Crystal record: Ag5F4I (I4/m)

This crystal was derived from Ag5F4Br (I4/m) by replacing Br by I.

r2SCAN: meta-GGA DFT (VASP), gave the structure
HSE06: hybrid DFT (VASP), at the r2SCAN geometry
PBEsol: plane-wave DFT (GPAW), relaxed for itself
PET-MAD-S 1.6: machine-learned potential, relaxed for itself

Computing times, on virtual CPUs of a shared AMD EPYC server
Method | k-points | One run
r2SCAN (VASP) | 7×7×7 | not given
PBEsol (GPAW) | 7×7×7 | 3.7 min on 6 CPUs
MS0 (VASP) | 7×7×7 | not given
LAK (VASP) | 7×7×7 | not given
HSE06 (VASP) | 3×3×3 | not given
PET-MAD-S 1.6 | n/a | under 1 s on 1 CPU
One run is the wall time to compute the 10-atom cell from scratch, at fixed geometry with those k-points, plus any analysis of its bands, orbitals and charges, which differs between methods. Semilocal runs correct the energies, forces and stresses of HSE06 (VASP) for a coarse k-mesh, and a single run's time leaves them out.

Spin-orbit coupling is left out of the properties listed below, though the crystal holds I. The formation energy's elemental references include the I2 molecule. Optical values are for the mean permittivity over polarisations, from direct transitions, broadened by 0.1 eV or more, and lack excitons, local fields and phonons. They have a k-mesh of their own (10×10×10), which can leave them a few per cent off. For HSE06 they come from the transitions of r2SCAN, all moved by the difference between the direct gaps, which can jump by a few tenths of an eV where that gap changes its k-point or its bands. The onset of absorption is not the band gap. In tests on known crystals, it was typically 23% too low in PBEsol and 8% too low in r2SCAN, but 9% too high with the hybrid HSE06. In tests on transparent crystals, the index at 589 nm was typically 11% too high in PBEsol and 6% too high in r2SCAN, and 3 or 4% off with the hybrid HSE06. In tests on known crystals, the index and extinction at 193 nm were typically 0.1 off, and at times 0.6. A method whose gap is too narrow can find absorption in a crystal that is really transparent at that wavelength. The HSE06 k-mesh is coarse, which can put its gap about 0.05 eV off.

Property | r2SCAN | HSE06 | PBEsol | PET-MAD-S 1.6
Band gap (eV) | 0.59 | 1.54 | 0.00 | n/a
Formation energy (eV/atom) | −1.008 | n/a | −0.753 | −1.008
Volume per atom (Å³) | 17.20 | n/a | 16.69 | 17.33
Onset of strong absorption (10 per μm), in eV | 2.85 | 3.73 | n/a | n/a
Reflectance at 589 nm (%) | 17.7 | 14.5 | 25.2 | n/a
Refractive index at 589 nm | 2.45 | 2.23 | 2.97 | n/a
Extinction coefficient at 193 nm | 0.89 | 1.07 | 0.89 | n/a

In r2SCAN the gap is indirect; the valence edge is mainly Ag d and F p; the conduction edge is mainly Ag s and Ag d.

At 0 K, PET-MAD-S 1.6 finds it unstable against strain.

The crystal is tetragonal (I4/m). Its primitive cell in extended XYZ format, in Å:
10
Lattice="-3.9947 3.9947 2.6941 3.9947 -3.9947 2.6941 3.9947 3.9947 -2.6941" pbc="T T T"
F 5.564 0.868 0
F -1.57 3.127 2.694
F 0.868 2.425 0
F 3.127 1.57 2.694
I 0 0 2.694
Ag 0 0 0
Ag 3.058 1.323 0
Ag 0.937 2.672 2.694
Ag 1.323 4.932 0
Ag 2.672 -0.937 2.694